Relaxed structures from a DFT study of interstitial W in Al2O3 (R-3c)

They can include metastable forms and reference structures, such as a clean host or a free molecule. Learned potentials proposed many of the starting structures, and made any amorphous part.

A periodic cell (Al32O48W, charge +4, net moment 2 μB), relaxed in HSE06:
81
Lattice="-4.7595 -8.2436 0 -9.5189 0 0 -4.7595 -2.7479 -8.6638" pbc="T T T"
Al -14.27 -8.195 -8.42
Al -11.925 -4.068 -8.426
Al -7.094 -4.074 -8.411
O -13.3 -9.535 -7.565
O -15.938 -8.352 -7.552
O -13.584 -6.722 -7.569
O -10.977 -5.52 -7.604
O -6.21 -5.444 -7.555
O -13.531 -4.227 -7.56
O -8.794 -4.117 -7.632
O -11.192 -2.587 -7.554
O -8.708 -9.512 -7.546
O -11.014 -8.257 -7.538
O -8.777 -6.892 -7.521
O -6.393 -2.567 -7.545
Al -9.509 -2.616 -6.751
Al -12.007 -6.849 -6.745
Al -6.999 -6.847 -6.746
Al -4.754 -2.806 -6.74
Al -9.509 -8.271 -6.458
Al -16.592 -9.641 -6.206
Al -11.949 -9.64 -6.211
Al -14.267 -5.46 -6.233
W -9.52 -5.381 -6.22
O -14.974 -9.679 -5.4
O -10.227 -9.595 -5.398
O -7.988 -8.176 -5.405
O -12.601 -8.112 -5.418
O -15.202 -6.859 -5.401
O -12.574 -5.607 -5.416
O -7.781 -5.622 -5.375
O -5.473 -3.954 -5.399
O -10.324 -3.873 -5.395
O -12.841 -2.705 -5.407
O -8.082 -2.747 -5.407
O -10.351 -7.043 -5.331
Al -14.259 -8.213 -4.56
Al -11.935 -4.086 -4.525
Al -7.107 -4.052 -4.531
Al -9.5 -8.237 -4.144
Al -4.736 -2.729 -4.056
Al -11.903 -6.862 -4.042
Al -7.094 -6.83 -4.015
Al -9.513 -2.678 -4.024
O -6.221 -8.231 -3.253
O -13.551 -6.964 -3.275
O -11.132 -5.366 -3.274
O -6.403 -5.319 -3.263
O -8.59 -4.091 -3.256
O -3.812 -4.094 -3.265
O -6.398 -2.793 -3.256
O -11.168 -2.827 -3.223
O -8.775 -1.211 -3.229
O -10.983 -8.185 -3.122
O -8.732 -6.947 -3.146
O -4.037 -1.28 -3.13
Al -4.745 -5.469 -2.569
Al -9.504 -5.442 -2.378
Al -2.351 -1.351 -2.37
Al -7.15 -1.343 -2.375
Al -14.272 -8.224 -1.92
Al -11.863 -4.084 -1.916
Al -7.148 -4.076 -1.92
Al -9.508 -8.194 -1.714
O -5.52 -6.72 -1.151
O -12.79 -5.49 -1.141
O -10.235 -4.207 -1.069
O -5.457 -4.161 -1.146
O -7.858 -2.596 -1.073
O -10.434 -1.335 -1.06
O -12.65 -8.298 -1.03
O -7.842 -8.339 -1.034
O -10.22 -6.7 -1.02
O -8.023 -5.442 -1.04
O -3.091 -2.633 -1.032
O -5.713 -1.318 -1.032
Al -4.763 -2.669 -0.356
Al -7.136 -6.853 -0.252
Al -11.868 -6.828 -0.244
Al -9.511 -2.716 -0.249
Al -4.754 -5.467 -0.119

A periodic cell (Al32O48W, charge +3, net moment 3 μB), relaxed in HSE06:
81
Lattice="-4.7595 -8.2436 0 -9.5189 0 0 -4.7595 -2.7479 -8.6638" pbc="T T T"
Al -14.275 -8.2 -8.41
Al -11.937 -4.068 -8.423
Al -7.109 -4.078 -8.409
O -11.049 -5.497 -7.653
O -13.311 -9.546 -7.561
O -13.587 -6.722 -7.573
O -6.211 -5.446 -7.559
O -13.549 -4.22 -7.564
O -8.793 -4.107 -7.647
O -11.2 -2.578 -7.562
O -8.711 -9.522 -7.548
O -15.941 -8.343 -7.548
O -11.018 -8.257 -7.54
O -8.753 -6.941 -7.545
O -6.398 -2.568 -7.547
Al -11.995 -6.821 -6.763
Al -7.013 -6.829 -6.718
Al -4.761 -2.802 -6.734
Al -9.521 -2.654 -6.723
Al -9.508 -8.268 -6.458
W -9.513 -5.425 -6.251
Al -16.587 -9.637 -6.207
Al -11.958 -9.635 -6.214
Al -14.267 -5.461 -6.233
O -14.974 -9.654 -5.404
O -10.228 -9.606 -5.406
O -7.988 -8.184 -5.4
O -12.601 -8.106 -5.424
O -15.172 -6.867 -5.4
O -12.574 -5.602 -5.418
O -5.467 -3.956 -5.396
O -10.314 -3.809 -5.37
O -12.843 -2.7 -5.408
O -8.066 -2.739 -5.4
O -10.358 -7.072 -5.32
O -7.705 -5.63 -5.343
Al -14.25 -8.215 -4.561
Al -11.902 -4.079 -4.549
Al -7.117 -4.072 -4.539
Al -9.496 -8.235 -4.146
Al -11.892 -6.86 -4.058
Al -4.734 -2.736 -4.058
Al -7.086 -6.809 -4.014
Al -9.521 -2.7 -4.042
O -13.54 -6.966 -3.272
O -11.129 -5.365 -3.275
O -3.8 -4.096 -3.272
O -6.394 -2.796 -3.257
O -6.222 -8.222 -3.248
O -6.383 -5.319 -3.236
O -8.579 -4.095 -3.244
O -11.172 -2.816 -3.204
O -8.781 -1.216 -3.234
O -10.985 -8.189 -3.122
O -8.73 -6.95 -3.139
O -4.037 -1.282 -3.133
Al -4.727 -5.467 -2.563
Al -9.504 -5.441 -2.384
Al -7.154 -1.349 -2.379
Al -2.355 -1.345 -2.366
Al -14.275 -8.225 -1.923
Al -11.868 -4.074 -1.921
Al -7.142 -4.077 -1.92
Al -9.513 -8.196 -1.713
O -12.787 -5.496 -1.151
O -5.514 -6.724 -1.141
O -10.241 -4.21 -1.069
O -5.452 -4.159 -1.145
O -7.878 -2.593 -1.092
O -10.44 -1.333 -1.058
O -12.655 -8.298 -1.032
O -7.842 -8.333 -1.04
O -10.224 -6.7 -1.02
O -8.023 -5.442 -1.033
O -3.108 -2.633 -1.026
O -5.72 -1.317 -1.041
Al -4.788 -2.664 -0.312
Al -7.136 -6.852 -0.244
Al -11.869 -6.828 -0.237
Al -9.519 -2.718 -0.249
Al -4.746 -5.462 -0.116

A periodic cell (Al32O48W, charge +2, net moment 2 μB), relaxed in HSE06:
81
Lattice="-4.7595 -8.2436 0 -9.5189 0 0 -4.7595 -2.7479 -8.6638" pbc="T T T"
Al -9.535 -8.265 -8.433
Al -11.926 -4.11 -8.431
Al -7.132 -4.116 -8.432
Al -14.29 -8.242 -8.238
O -13.354 -9.62 -7.556
O -8.611 -9.615 -7.578
O -15.95 -8.366 -7.554
O -11.177 -8.357 -7.572
O -8.766 -6.76 -7.641
O -13.566 -6.743 -7.554
O -11.008 -5.527 -7.639
O -6.229 -5.491 -7.573
O -13.557 -4.234 -7.577
O -8.817 -4.199 -7.64
O -11.188 -2.639 -7.571
O -6.425 -2.64 -7.579
Al -11.93 -6.888 -6.739
Al -7.125 -6.88 -6.741
Al -9.535 -2.72 -6.742
Al -4.771 -2.749 -6.749
Al -9.528 -5.494 -6.64
Al -16.681 -9.615 -6.252
Al -11.907 -9.629 -6.253
Al -14.282 -5.489 -6.251
O -10.273 -9.765 -5.413
O -15.022 -9.706 -5.416
O -12.659 -8.15 -5.416
O -7.877 -8.116 -5.419
O -10.483 -6.993 -5.413
O -15.19 -6.88 -5.415
O -12.625 -5.621 -5.417
O -7.762 -5.573 -5.42
O -5.464 -4.008 -5.412
O -10.349 -3.926 -5.418
O -8.09 -2.753 -5.422
O -12.855 -2.719 -5.412
Al -9.509 -8.357 -4.573
Al -14.29 -8.244 -4.571
Al -12.016 -4.086 -4.575
Al -7.067 -4.047 -4.575
W -9.53 -5.494 -4.337
Al -11.993 -6.947 -4.083
Al -7.045 -6.906 -4.084
Al -4.771 -2.75 -4.087
Al -9.554 -2.638 -4.085
O -6.207 -8.273 -3.246
O -10.972 -8.242 -3.236
O -8.715 -7.064 -3.238
O -13.596 -6.986 -3.245
O -11.292 -5.424 -3.234
O -6.436 -5.373 -3.238
O -3.869 -4.115 -3.243
O -8.58 -4.002 -3.246
O -11.185 -2.878 -3.238
O -6.402 -2.845 -3.242
O -4.04 -1.287 -3.242
O -8.789 -1.229 -3.246
Al -4.779 -5.506 -2.406
Al -7.156 -1.367 -2.405
Al -2.38 -1.378 -2.406
Al -9.539 -5.505 -2.02
Al -9.527 -8.276 -1.916
Al -14.291 -8.246 -1.909
Al -11.936 -4.115 -1.916
Al -7.134 -4.108 -1.918
O -12.638 -8.356 -1.079
O -7.875 -8.356 -1.087
O -5.505 -6.761 -1.081
O -12.834 -5.504 -1.086
O -5.497 -4.252 -1.105
O -7.886 -2.638 -1.087
O -3.111 -2.628 -1.104
O -10.452 -1.38 -1.08
O -5.709 -1.375 -1.102
O -10.247 -6.799 -1.016
O -8.056 -5.47 -1.019
O -10.296 -4.235 -1.016
Al -4.772 -2.752 -0.426
Al -11.931 -6.879 -0.225
Al -7.137 -6.885 -0.227
Al -9.527 -2.73 -0.226

A periodic cell (Al32O48W, charge +1, net moment 1 μB), relaxed in HSE06:
81
Lattice="-4.7595 -8.2436 0 -9.5189 0 0 -4.7595 -2.7479 -8.6638" pbc="T T T"
Al -9.537 -8.257 -8.428
Al -11.924 -4.109 -8.43
Al -7.129 -4.118 -8.435
Al -14.294 -8.237 -8.257
O -13.356 -9.615 -7.564
O -8.615 -9.613 -7.575
O -15.954 -8.357 -7.558
O -11.181 -8.36 -7.577
O -13.559 -6.745 -7.56
O -8.78 -6.747 -7.629
O -11.006 -5.517 -7.63
O -6.22 -5.496 -7.586
O -13.558 -4.232 -7.579
O -8.812 -4.19 -7.643
O -11.193 -2.626 -7.581
O -6.421 -2.639 -7.581
Al -11.922 -6.887 -6.725
Al -7.13 -6.872 -6.729
Al -9.539 -2.708 -6.739
Al -4.771 -2.75 -6.741
Al -9.531 -5.456 -6.603
Al -11.903 -9.62 -6.251
Al -16.683 -9.614 -6.244
Al -14.285 -5.491 -6.249
O -10.356 -3.867 -5.455
O -10.268 -9.764 -5.411
O -15.024 -9.683 -5.419
O -12.669 -8.153 -5.414
O -7.883 -8.122 -5.418
O -10.513 -7.031 -5.415
O -15.183 -6.881 -5.415
O -12.632 -5.622 -5.424
O -7.719 -5.585 -5.445
O -5.474 -4.008 -5.415
O -12.852 -2.731 -5.412
O -8.082 -2.739 -5.434
Al -9.517 -8.337 -4.556
Al -14.294 -8.235 -4.566
Al -11.976 -4.109 -4.581
Al -7.097 -4.057 -4.581
W -9.53 -5.498 -4.332
Al -11.965 -6.938 -4.077
Al -7.085 -6.885 -4.077
Al -4.768 -2.76 -4.092
Al -9.545 -2.658 -4.102
O -10.98 -8.256 -3.225
O -6.21 -8.264 -3.246
O -8.706 -7.126 -3.203
O -13.588 -6.986 -3.243
O -11.341 -5.41 -3.211
O -6.43 -5.372 -3.234
O -3.879 -4.114 -3.243
O -8.549 -3.964 -3.244
O -11.179 -2.873 -3.24
O -6.393 -2.841 -3.244
O -4.038 -1.311 -3.239
O -8.794 -1.23 -3.247
Al -4.777 -5.503 -2.408
Al -7.159 -1.375 -2.408
Al -2.379 -1.381 -2.414
Al -9.533 -5.54 -2.055
Al -9.523 -8.286 -1.919
Al -14.291 -8.245 -1.917
Al -11.932 -4.123 -1.929
Al -7.141 -4.108 -1.933
O -12.642 -8.356 -1.077
O -7.87 -8.369 -1.077
O -5.505 -6.763 -1.079
O -12.842 -5.499 -1.072
O -5.504 -4.249 -1.098
O -7.881 -2.635 -1.081
O -3.108 -2.638 -1.1
O -10.447 -1.382 -1.083
O -5.706 -1.38 -1.094
O -10.25 -6.805 -1.015
O -8.056 -5.478 -1.028
O -10.282 -4.248 -1.028
Al -4.769 -2.757 -0.402
Al -11.933 -6.876 -0.223
Al -7.138 -6.886 -0.228
Al -9.525 -2.738 -0.23

A periodic cell (Al32O48W), relaxed in HSE06:
81
Lattice="-4.7595 -8.2436 0 -9.5189 0 0 -4.7595 -2.7479 -8.6638" pbc="T T T"
Al -9.526 -8.26 -8.433
Al -11.91 -4.108 -8.434
Al -7.123 -4.123 -8.431
Al -14.279 -8.247 -8.28
O -13.35 -9.627 -7.569
O -8.604 -9.618 -7.583
O -15.938 -8.359 -7.571
O -11.178 -8.371 -7.594
O -13.55 -6.75 -7.572
O -8.764 -6.76 -7.631
O -10.997 -5.52 -7.637
O -6.202 -5.498 -7.59
O -13.545 -4.229 -7.581
O -8.802 -4.213 -7.629
O -11.178 -2.622 -7.595
O -6.41 -2.644 -7.579
Al -11.922 -6.896 -6.73
Al -7.113 -6.878 -6.725
Al -9.529 -2.725 -6.726
Al -4.759 -2.749 -6.734
Al -9.532 -5.501 -6.574
Al -16.663 -9.624 -6.247
Al -11.893 -9.624 -6.245
Al -14.281 -5.491 -6.245
O -10.537 -7.054 -5.47
O -10.371 -3.841 -5.466
O -10.25 -9.752 -5.416
O -15.011 -9.685 -5.421
O -12.666 -8.166 -5.422
O -7.857 -8.137 -5.435
O -15.15 -6.897 -5.42
O -12.633 -5.621 -5.435
O -7.65 -5.61 -5.449
O -5.47 -4.003 -5.415
O -12.841 -2.737 -5.417
O -8.069 -2.745 -5.431
Al -9.494 -8.282 -4.576
Al -14.275 -8.25 -4.565
Al -11.952 -4.121 -4.575
Al -7.114 -4.086 -4.572
W -9.516 -5.497 -4.322
Al -11.922 -6.908 -4.09
Al -7.083 -6.874 -4.088
Al -9.542 -2.713 -4.087
Al -4.762 -2.746 -4.098
O -10.968 -8.25 -3.233
O -6.196 -8.259 -3.246
O -8.666 -7.16 -3.201
O -13.566 -6.992 -3.247
O -11.388 -5.386 -3.21
O -6.404 -5.374 -3.226
O -3.886 -4.099 -3.243
O -8.497 -3.937 -3.194
O -11.179 -2.859 -3.23
O -6.369 -2.829 -3.241
O -4.026 -1.311 -3.242
O -8.787 -1.243 -3.248
Al -4.756 -5.504 -2.418
Al -7.143 -1.371 -2.419
Al -2.374 -1.371 -2.417
Al -9.513 -5.491 -2.091
Al -9.508 -8.27 -1.938
Al -14.278 -8.245 -1.93
Al -11.927 -4.115 -1.938
Al -7.116 -4.1 -1.933
O -12.628 -8.351 -1.084
O -7.859 -8.372 -1.069
O -5.492 -6.766 -1.083
O -12.836 -5.497 -1.072
O -5.488 -4.244 -1.091
O -7.86 -2.623 -1.07
O -3.1 -2.635 -1.093
O -10.434 -1.377 -1.081
O -5.688 -1.368 -1.094
O -10.236 -6.781 -1.035
O -8.044 -5.475 -1.028
O -10.275 -4.233 -1.032
Al -4.759 -2.748 -0.381
Al -11.915 -6.871 -0.232
Al -7.128 -6.886 -0.23
Al -9.512 -2.734 -0.23

A periodic cell (Al32O48W, charge -1, net moment 1 μB), relaxed in HSE06:
81
Lattice="-4.7595 -8.2436 0 -9.5189 0 0 -4.7595 -2.7479 -8.6638" pbc="T T T"
Al -7.113 -4.116 -8.467
Al -11.898 -4.071 -8.444
Al -9.588 -8.252 -8.337
Al -14.23 -8.247 -8.264
O -8.744 -6.702 -7.673
O -10.985 -5.484 -7.65
O -8.776 -4.175 -7.666
O -8.616 -9.612 -7.566
O -15.936 -8.349 -7.624
O -11.208 -8.347 -7.592
O -13.532 -6.743 -7.582
O -6.213 -5.482 -7.595
O -13.562 -4.205 -7.642
O -11.184 -2.629 -7.568
O -6.399 -2.64 -7.603
O -13.29 -9.594 -7.525
Al -7.12 -6.881 -6.767
Al -9.502 -2.698 -6.782
Al -4.753 -2.746 -6.76
Al -11.904 -6.844 -6.639
Al -9.485 -5.476 -6.615
Al -16.653 -9.638 -6.312
Al -14.292 -5.477 -6.3
Al -11.876 -9.587 -6.249
O -10.269 -7 -5.677
O -12.686 -5.546 -5.553
O -7.832 -8.141 -5.458
O -7.773 -5.589 -5.478
O -10.274 -3.835 -5.529
O -8.039 -2.717 -5.461
O -10.233 -9.76 -5.434
O -14.979 -9.645 -5.448
O -12.579 -8.114 -5.412
O -15.173 -6.87 -5.447
O -5.469 -4.004 -5.439
O -12.819 -2.751 -5.42
Al -9.506 -8.307 -4.611
Al -14.191 -8.181 -4.589
Al -11.9 -4.175 -4.634
Al -7.098 -4.053 -4.61
W -9.685 -5.474 -4.312
Al -7.065 -6.907 -4.127
Al -4.713 -2.783 -4.11
Al -9.546 -2.632 -4.133
Al -11.798 -6.711 -3.685
O -6.185 -8.257 -3.27
O -8.713 -7.108 -3.295
O -6.443 -5.386 -3.274
O -8.531 -3.964 -3.349
O -11.155 -2.841 -3.255
O -6.364 -2.849 -3.285
O -3.998 -1.316 -3.264
O -8.764 -1.213 -3.271
O -10.923 -8.313 -3.24
O -13.594 -6.944 -3.235
O -3.819 -4.172 -3.238
Al -7.13 -1.394 -2.435
Al -2.342 -1.393 -2.438
Al -4.836 -5.476 -2.344
O -11.519 -5.992 -2.088
Al -9.736 -5.656 -2.009
Al -7.228 -4.125 -1.978
Al -9.469 -8.334 -1.932
Al -14.286 -8.23 -1.938
Al -11.941 -4.181 -1.897
O -7.816 -8.388 -1.118
O -12.623 -8.332 -1.104
O -5.552 -6.782 -1.093
O -8.092 -5.487 -1.077
O -5.632 -4.206 -1.129
O -7.891 -2.616 -1.131
O -3.105 -2.637 -1.127
O -10.423 -1.385 -1.106
O -5.69 -1.403 -1.116
O -10.27 -4.219 -0.989
O -3.598 -5.341 -0.905
O -9.996 -6.987 -0.803
Al -11.907 -6.756 -0.417
Al -4.78 -2.795 -0.416
Al -9.498 -2.735 -0.251
Al -7.158 -6.88 -0.248

A periodic cell (Al32O48W, charge -2), relaxed in HSE06:
81
Lattice="-4.7595 -8.2436 0 -9.5189 0 0 -4.7595 -2.7479 -8.6638" pbc="T T T"
Al -11.903 -4.067 -8.451
Al -7.12 -4.12 -8.463
Al -14.235 -8.251 -8.286
Al -9.591 -8.235 -8.328
O -8.761 -6.679 -7.657
O -11.014 -5.479 -7.656
O -13.57 -4.201 -7.651
O -8.787 -4.183 -7.66
O -8.619 -9.606 -7.564
O -11.219 -8.36 -7.611
O -15.942 -8.339 -7.623
O -13.544 -6.747 -7.593
O -6.221 -5.482 -7.59
O -11.189 -2.614 -7.583
O -6.4 -2.643 -7.603
O -13.292 -9.595 -7.532
Al -7.141 -6.872 -6.753
Al -9.499 -2.688 -6.78
Al -4.751 -2.746 -6.756
Al -11.918 -6.853 -6.628
Al -9.561 -5.467 -6.591
Al -16.649 -9.637 -6.3
Al -11.872 -9.589 -6.252
Al -14.312 -5.481 -6.305
O -10.288 -7.056 -5.725
O -12.717 -5.549 -5.58
O -14.978 -9.634 -5.452
O -7.832 -8.142 -5.458
O -10.262 -3.797 -5.55
O -8.027 -2.715 -5.465
O -10.225 -9.762 -5.435
O -12.593 -8.129 -5.425
O -15.175 -6.872 -5.445
O -7.756 -5.593 -5.445
O -5.47 -4.003 -5.441
O -12.808 -2.764 -5.428
Al -11.86 -4.231 -4.665
Al -9.515 -8.275 -4.615
Al -14.191 -8.186 -4.587
Al -7.095 -4.05 -4.599
W -9.674 -5.488 -4.306
Al -7.07 -6.894 -4.112
Al -4.691 -2.784 -4.113
Al -9.557 -2.675 -4.123
Al -11.764 -6.703 -3.659
O -6.178 -8.247 -3.265
O -8.686 -7.152 -3.273
O -6.423 -5.384 -3.261
O -8.491 -3.942 -3.338
O -11.162 -2.794 -3.252
O -6.339 -2.844 -3.285
O -3.997 -1.327 -3.258
O -8.766 -1.22 -3.274
O -10.924 -8.329 -3.237
O -13.583 -6.95 -3.235
O -3.816 -4.175 -3.239
Al -7.129 -1.404 -2.442
Al -2.346 -1.378 -2.435
Al -4.818 -5.474 -2.335
O -11.541 -6.022 -2.048
Al -9.754 -5.644 -2.045
Al -7.222 -4.129 -1.979
Al -9.465 -8.327 -1.939
Al -14.281 -8.232 -1.942
Al -11.911 -4.177 -1.949
O -7.813 -8.393 -1.108
O -12.627 -8.337 -1.1
O -5.547 -6.784 -1.094
O -8.092 -5.484 -1.085
O -5.633 -4.197 -1.119
O -7.889 -2.613 -1.132
O -3.097 -2.637 -1.125
O -10.421 -1.38 -1.099
O -5.686 -1.4 -1.112
O -10.27 -4.217 -0.99
O -3.604 -5.319 -0.893
O -9.983 -6.978 -0.808
Al -11.916 -6.755 -0.398
Al -4.766 -2.79 -0.408
Al -7.158 -6.875 -0.254
Al -9.499 -2.736 -0.254

A periodic cell (Al32O48W, charge +6), relaxed in DD-RSH-CAM:
81
Lattice="-4.7595 -8.2436 0 -9.5189 0 0 -4.7595 -2.7479 -8.6638" pbc="T T T"
Al -9.561 -8.326 -8.52
Al -11.959 -4.094 -8.52
Al -7.094 -4.133 -8.521
Al -14.298 -8.264 -8.268
O -8.602 -9.634 -7.621
O -11.159 -8.336 -7.568
O -8.686 -6.889 -7.599
O -11.154 -5.568 -7.598
O -6.285 -5.511 -7.569
O -13.571 -4.269 -7.62
O -8.776 -4.092 -7.599
O -11.17 -2.702 -7.568
O -6.441 -2.647 -7.621
O -13.335 -9.596 -7.534
O -15.932 -8.433 -7.533
O -13.626 -6.764 -7.533
W -9.538 -5.516 -6.895
Al -4.779 -2.769 -6.887
Al -12.063 -6.985 -6.712
Al -7.005 -6.97 -6.712
Al -9.547 -2.595 -6.713
Al -16.709 -9.655 -6.265
Al -11.889 -9.658 -6.265
Al -14.296 -5.483 -6.264
O -10.251 -9.752 -5.46
O -10.313 -6.79 -5.453
O -8.05 -5.554 -5.454
O -10.253 -4.214 -5.453
O -5.516 -4.019 -5.459
O -12.849 -2.784 -5.459
O -15.036 -9.785 -5.393
O -12.614 -8.147 -5.394
O -7.88 -8.145 -5.366
O -15.244 -6.866 -5.393
O -12.642 -5.642 -5.366
O -8.093 -2.768 -5.367
Al -14.298 -8.265 -4.568
Al -9.54 -8.339 -4.594
Al -11.981 -4.106 -4.593
Al -7.095 -4.108 -4.593
Al -9.539 -5.518 -4.348
Al -4.779 -2.77 -4.326
Al -7.084 -6.957 -4.039
Al -12.012 -6.923 -4.039
Al -9.518 -2.671 -4.039
O -6.214 -8.297 -3.252
O -10.952 -8.225 -3.298
O -13.607 -7.005 -3.252
O -8.829 -6.864 -3.295
O -11.061 -5.456 -3.294
O -6.487 -5.387 -3.297
O -8.724 -4.229 -3.296
O -11.176 -2.939 -3.298
O -8.793 -1.248 -3.252
O -3.916 -4.06 -3.195
O -6.326 -2.87 -3.194
O -4.093 -1.376 -3.195
Al -4.817 -5.56 -2.444
Al -2.343 -1.409 -2.445
Al -7.175 -1.342 -2.444
Al -9.538 -5.519 -2.04
Al -14.298 -8.265 -1.908
Al -9.561 -8.23 -1.88
Al -7.179 -4.183 -1.88
Al -11.874 -4.143 -1.881
Al -4.779 -2.77 -1.797
O -5.503 -4.277 -1.166
O -3.111 -2.645 -1.167
O -5.721 -1.39 -1.165
O -12.632 -8.367 -1.108
O -7.894 -8.365 -1.128
O -5.526 -6.774 -1.108
O -12.825 -5.519 -1.128
O -7.896 -2.673 -1.129
O -10.457 -1.415 -1.108
O -10.254 -6.794 -1.01
O -8.076 -5.501 -1.009
O -10.284 -4.262 -1.009
Al -11.933 -6.884 -0.238
Al -7.158 -6.909 -0.238
Al -9.524 -2.761 -0.238

A periodic cell (Al32O48W, charge +5, net moment 1 μB), relaxed in DD-RSH-CAM:
81
Lattice="-4.7595 -8.2436 0 -9.5189 0 0 -4.7595 -2.7479 -8.6638" pbc="T T T"
Al -14.259 -8.2 -8.434
Al -11.933 -4.056 -8.427
Al -7.08 -4.077 -8.422
O -13.295 -9.531 -7.56
O -15.925 -8.375 -7.564
O -13.594 -6.722 -7.568
O -10.934 -5.521 -7.555
O -13.537 -4.23 -7.558
O -8.805 -4.128 -7.58
O -8.712 -9.513 -7.54
O -11.008 -8.25 -7.527
O -8.762 -6.896 -7.518
O -6.222 -5.449 -7.545
O -11.192 -2.59 -7.549
O -6.399 -2.571 -7.54
Al -6.975 -6.889 -6.782
Al -12.035 -6.864 -6.737
Al -4.76 -2.81 -6.743
Al -9.515 -2.576 -6.734
Al -9.505 -8.279 -6.468
Al -16.603 -9.653 -6.207
Al -11.945 -9.635 -6.21
Al -14.281 -5.451 -6.231
W -9.471 -5.379 -6.249
O -14.984 -9.688 -5.393
O -10.225 -9.565 -5.396
O -7.99 -8.168 -5.421
O -12.594 -8.1 -5.413
O -10.32 -6.974 -5.378
O -15.243 -6.852 -5.399
O -12.582 -5.61 -5.415
O -7.88 -5.582 -5.397
O -10.31 -3.913 -5.41
O -5.488 -3.941 -5.397
O -12.847 -2.71 -5.407
O -8.087 -2.729 -5.391
Al -14.263 -8.214 -4.556
Al -11.938 -4.09 -4.523
Al -7.099 -4.002 -4.493
Al -9.495 -8.235 -4.153
Al -4.723 -2.725 -4.055
Al -11.924 -6.852 -4.025
Al -7.08 -6.844 -3.992
Al -9.51 -2.668 -4.003
O -13.568 -6.962 -3.278
O -11.135 -5.367 -3.274
O -6.414 -5.315 -3.28
O -3.812 -4.097 -3.266
O -6.218 -8.236 -3.247
O -8.727 -6.944 -3.167
O -8.581 -4.076 -3.242
O -11.168 -2.838 -3.228
O -6.387 -2.787 -3.245
O -8.774 -1.204 -3.221
O -10.974 -8.177 -3.14
O -4.033 -1.269 -3.134
Al -4.754 -5.466 -2.578
Al -9.502 -5.444 -2.382
Al -2.347 -1.359 -2.376
Al -7.146 -1.333 -2.377
Al -14.272 -8.229 -1.914
Al -11.858 -4.096 -1.918
Al -7.159 -4.08 -1.902
Al -9.502 -8.198 -1.715
O -5.525 -6.728 -1.151
O -12.795 -5.493 -1.136
O -10.231 -4.213 -1.07
O -5.464 -4.183 -1.147
O -7.844 -2.592 -1.057
O -10.437 -1.346 -1.058
O -7.847 -8.352 -1.02
O -12.639 -8.301 -1.034
O -10.209 -6.706 -1.029
O -8.024 -5.451 -1.041
O -3.09 -2.633 -1.038
O -5.704 -1.318 -1.017
Al -4.763 -2.695 -0.428
Al -7.14 -6.865 -0.251
Al -11.853 -6.828 -0.256
Al -9.505 -2.722 -0.25
Al -4.757 -5.492 -0.124

A periodic cell (Al32O48W, charge +4, net moment 2 μB), relaxed in DD-RSH-CAM:
81
Lattice="-4.7595 -8.2436 0 -9.5189 0 0 -4.7595 -2.7479 -8.6638" pbc="T T T"
Al -14.267 -8.196 -8.422
Al -11.927 -4.064 -8.427
Al -7.096 -4.076 -8.413
O -13.298 -9.537 -7.564
O -15.936 -8.353 -7.552
O -13.583 -6.72 -7.572
O -10.974 -5.516 -7.6
O -6.208 -5.449 -7.557
O -13.534 -4.226 -7.563
O -8.794 -4.122 -7.627
O -11.193 -2.58 -7.554
O -8.712 -9.507 -7.54
O -11.008 -8.257 -7.53
O -8.782 -6.897 -7.507
O -6.396 -2.568 -7.545
Al -12.011 -6.85 -6.746
Al -6.996 -6.849 -6.745
Al -4.756 -2.807 -6.74
Al -9.509 -2.615 -6.747
Al -9.51 -8.275 -6.457
Al -16.593 -9.642 -6.206
Al -11.951 -9.64 -6.212
Al -14.267 -5.459 -6.238
W -9.517 -5.387 -6.221
O -14.976 -9.682 -5.399
O -10.225 -9.592 -5.405
O -7.995 -8.179 -5.411
O -12.604 -8.11 -5.42
O -15.205 -6.86 -5.404
O -12.572 -5.612 -5.418
O -7.776 -5.622 -5.373
O -5.471 -3.951 -5.401
O -10.321 -3.877 -5.389
O -12.842 -2.707 -5.408
O -8.082 -2.743 -5.405
O -10.346 -7.049 -5.335
Al -14.261 -8.213 -4.559
Al -11.934 -4.087 -4.524
Al -7.103 -4.049 -4.527
Al -9.501 -8.235 -4.145
Al -4.733 -2.729 -4.058
Al -11.903 -6.864 -4.044
Al -7.094 -6.825 -4.015
Al -9.513 -2.679 -4.023
O -6.22 -8.225 -3.251
O -13.552 -6.964 -3.276
O -11.135 -5.366 -3.272
O -6.399 -5.317 -3.263
O -8.585 -4.09 -3.252
O -3.81 -4.096 -3.268
O -6.394 -2.796 -3.255
O -8.736 -6.949 -3.15
O -11.17 -2.829 -3.22
O -8.779 -1.209 -3.227
O -10.98 -8.188 -3.127
O -4.037 -1.274 -3.137
Al -4.743 -5.469 -2.57
Al -9.504 -5.442 -2.378
Al -7.15 -1.343 -2.377
Al -2.353 -1.349 -2.372
Al -14.272 -8.223 -1.919
Al -11.863 -4.082 -1.915
Al -7.146 -4.078 -1.918
Al -9.51 -8.193 -1.714
O -5.515 -6.717 -1.146
O -12.795 -5.486 -1.135
O -10.233 -4.21 -1.07
O -5.455 -4.165 -1.142
O -7.856 -2.593 -1.074
O -10.439 -1.336 -1.061
O -12.646 -8.298 -1.031
O -7.845 -8.341 -1.033
O -10.218 -6.701 -1.019
O -8.024 -5.445 -1.042
O -3.097 -2.629 -1.036
O -5.714 -1.316 -1.033
Al -4.768 -2.665 -0.362
Al -7.136 -6.857 -0.252
Al -9.512 -2.715 -0.251
Al -11.865 -6.825 -0.243
Al -4.754 -5.466 -0.117
